Relaxed structures: Sc2Ru3Al

Films of Sc2Ru3Al with (010) faces were cut to different thicknesses. Each has the bulk's composition, and bare surfaces. Indices refer to the conventional cell of the ordered crystal (Cmmm). On the cubic axes of the simpler crystal in which Al and Sc aren't told apart, (010) is of the type {110}. The in-plane lattice was held at the bulk's, and all atoms relaxed.

Sc2Ru3Al (Cmmm), relaxed in vdW-DF3-opt2 (Quantum ESPRESSO):
{"group": "Cmmm", "cell": {"a": 4.351, "b": 13.206, "c": 3.169}, "sites": [["Al", "2a", 0, 0, 0], ["Ru", "2c", 0, 0.5, 0.5], ["Ru", "4j", 0, 0.161, 0.5], ["Sc", "4i", 0, 0.3368, 0]]}

Sc2Ru3Al (Cmmm), relaxed in r2SCAN+SOC (our DFT code):
{"group": "Cmmm", "cell": {"a": 4.36, "b": 13.234, "c": 3.176}, "sites": [["Al", "2a", 0, 0, 0], ["Ru", "2c", 0, 0.5, 0.5], ["Ru", "4j", 0, 0.1603, 0.5], ["Sc", "4i", 0, 0.3372, 0]]}

The (010) surface of Sc2Ru3Al (Cmmm), 6.6 Å film, relaxed in r2SCAN (our DFT code):
6
Lattice="3.1742 0 0 0 4.3586 0 0 0 17.2887" pbc="T T F"
Sc 0 0 6.46
Ru 1.587 2.179 6.6
Ru 1.587 0 8.644
Al 0 2.179 8.644
Ru 1.587 2.179 10.689
Sc 0 0 10.829

The (010) surface of Sc2Ru3Al (Cmmm), 6.6 Å film, relaxed in PBEsol (our DFT code):
6
Lattice="3.1555 0 0 0 4.3318 0 0 0 17.2887" pbc="T T F"
Sc 0 0 6.446
Ru 1.578 2.166 6.63
Ru 1.578 0 8.644
Al 0 2.166 8.644
Ru 1.578 2.166 10.658
Sc 0 0 10.842

The (010) surface of Sc2Ru3Al (Cmmm), 6.6 Å film, relaxed in vdW-DF3-opt2 (Quantum ESPRESSO):
6
Lattice="3.1688 0 0 0 4.3509 0 0 0 17.2887" pbc="T T F"
Sc 0 0 6.44
Ru 1.584 2.175 6.611
Ru 1.584 0 8.644
Al 0 2.175 8.644
Ru 1.584 2.175 10.678
Sc 0 0 10.849

The (010) surface of Sc2Ru3Al (Cmmm), 6.6 Å film, relaxed in r2SCAN+SOC (our DFT code):
6
Lattice="3.1759 0 0 0 4.36 0 0 0 17.2887" pbc="T T F"
Sc 0 0 6.458
Ru 1.588 2.18 6.602
Ru 1.588 0 8.644
Al 0 2.18 8.644
Ru 1.588 2.18 10.687
Sc 0 0 10.83

The (010) surface of Sc2Ru3Al (Cmmm), 13.1 Å film, relaxed in r2SCAN (our DFT code):
12
Lattice="3.1742 0 0 0 4.3586 0 0 0 23.8608" pbc="T T F"
Sc 0 0 6.405
Ru 1.587 2.179 6.627
Ru 1.587 0 8.569
Al 0 2.179 8.678
Sc 0 0 10.765
Ru 1.587 2.179 10.763
Ru 1.587 0 13.098
Sc 0 2.179 13.096
Al 0 0 15.183
Ru 1.587 2.179 15.291
Ru 1.587 0 17.234
Sc 0 2.179 17.456

The (010) surface of Sc2Ru3Al (Cmmm), 13.1 Å film, relaxed in PBEsol (our DFT code):
12
Lattice="3.1555 0 0 0 4.3318 0 0 0 23.8608" pbc="T T F"
Sc 0 0 6.412
Ru 1.578 2.166 6.681
Ru 1.578 0 8.582
Al 0 2.166 8.711
Sc 0 0 10.774
Ru 1.578 2.166 10.781
Ru 1.578 0 13.08
Sc 0 2.166 13.087
Al 0 0 15.15
Ru 1.578 2.166 15.279
Ru 1.578 0 17.18
Sc 0 2.166 17.449

The (010) surface of Sc2Ru3Al (Cmmm), 13.1 Å film, relaxed in vdW-DF3-opt2 (Quantum ESPRESSO):
12
Lattice="3.1688 0 0 0 4.3509 0 0 0 23.8608" pbc="T T F"
Sc 0 0 6.391
Ru 1.584 2.175 6.641
Ru 1.584 0 8.571
Al 0 2.175 8.69
Sc 0 0 10.769
Ru 1.584 2.175 10.775
Ru 1.584 0 13.086
Sc 0 2.175 13.092
Al 0 0 15.171
Ru 1.584 2.175 15.289
Ru 1.584 0 17.22
Sc 0 2.175 17.47

The (010) surface of Sc2Ru3Al (Cmmm), 13.1 Å film, relaxed in r2SCAN+SOC (our DFT code):
12
Lattice="3.1759 0 0 0 4.36 0 0 0 23.8608" pbc="T T F"
Sc 0 0 6.405
Ru 1.588 2.18 6.63
Ru 1.588 0 8.57
Al 0 2.18 8.679
Sc 0 0 10.766
Ru 1.588 2.18 10.762
Ru 1.588 0 13.099
Sc 0 2.18 13.095
Al 0 0 15.181
Ru 1.588 2.18 15.291
Ru 1.588 0 17.231
Sc 0 2.18 17.456

The (010) surface of Sc2Ru3Al (Cmmm), 19.7 Å film, relaxed in r2SCAN (our DFT code):
18
Lattice="3.1742 0 0 0 4.3586 0 0 0 30.433" pbc="T T F"
Sc 0 0 6.404
Ru 1.587 2.179 6.581
Ru 1.587 0 8.568
Al 0 2.179 8.641
Ru 1.587 2.179 10.732
Sc 0 0 10.751
Ru 1.587 0 13.097
Sc 0 2.179 13.062
Al 0 0 15.216
Ru 1.587 2.179 15.216
Ru 1.587 0 17.336
Sc 0 2.179 17.371
Sc 0 0 19.682
Ru 1.587 2.179 19.701
Al 0 2.179 21.792
Ru 1.587 0 21.865
Ru 1.587 2.179 23.852
Sc 0 0 24.029

The (010) surface of Sc2Ru3Al (Cmmm), 19.7 Å film, relaxed in PBEsol (our DFT code):
18
Lattice="3.1555 0 0 0 4.3318 0 0 0 30.433" pbc="T T F"
Sc 0 0 6.422
Ru 1.578 2.166 6.685
Ru 1.578 0 8.597
Al 0 2.166 8.712
Sc 0 0 10.784
Ru 1.578 2.166 10.781
Ru 1.578 0 13.104
Sc 0 2.166 13.078
Al 0 0 15.216
Ru 1.578 2.166 15.216
Ru 1.578 0 17.329
Sc 0 2.166 17.355
Sc 0 0 19.649
Ru 1.578 2.166 19.652
Al 0 2.166 21.721
Ru 1.578 0 21.836
Ru 1.578 2.166 23.748
Sc 0 0 24.011

The (010) surface of Sc2Ru3Al (Cmmm), 19.7 Å film, relaxed in vdW-DF3-opt2 (Quantum ESPRESSO):
18
Lattice="3.1688 0 0 0 4.3509 0 0 0 30.433" pbc="T T F"
Sc 0 0 6.389
Ru 1.584 2.175 6.621
Ru 1.584 0 8.572
Al 0 2.175 8.67
Sc 0 0 10.763
Ru 1.584 2.175 10.756
Ru 1.584 0 13.091
Sc 0 2.175 13.065
Al 0 0 15.216
Ru 1.584 2.175 15.216
Ru 1.584 0 17.342
Sc 0 2.175 17.368
Sc 0 0 19.67
Ru 1.584 2.175 19.677
Al 0 2.175 21.763
Ru 1.584 0 21.861
Ru 1.584 2.175 23.812
Sc 0 0 24.044

The (010) surface of Sc2Ru3Al (Cmmm), 19.7 Å film, relaxed in r2SCAN+SOC (our DFT code):
18
Lattice="3.1759 0 0 0 4.36 0 0 0 30.433" pbc="T T F"
Sc 0 0 6.404
Ru 1.588 2.18 6.586
Ru 1.588 0 8.568
Al 0 2.18 8.644
Ru 1.588 2.18 10.733
Sc 0 0 10.752
Ru 1.588 0 13.098
Sc 0 2.18 13.062
Al 0 0 15.216
Ru 1.588 2.18 15.216
Ru 1.588 0 17.335
Sc 0 2.18 17.371
Sc 0 0 19.681
Ru 1.588 2.18 19.7
Al 0 2.18 21.789
Ru 1.588 0 21.865
Ru 1.588 2.18 23.847
Sc 0 0 24.029
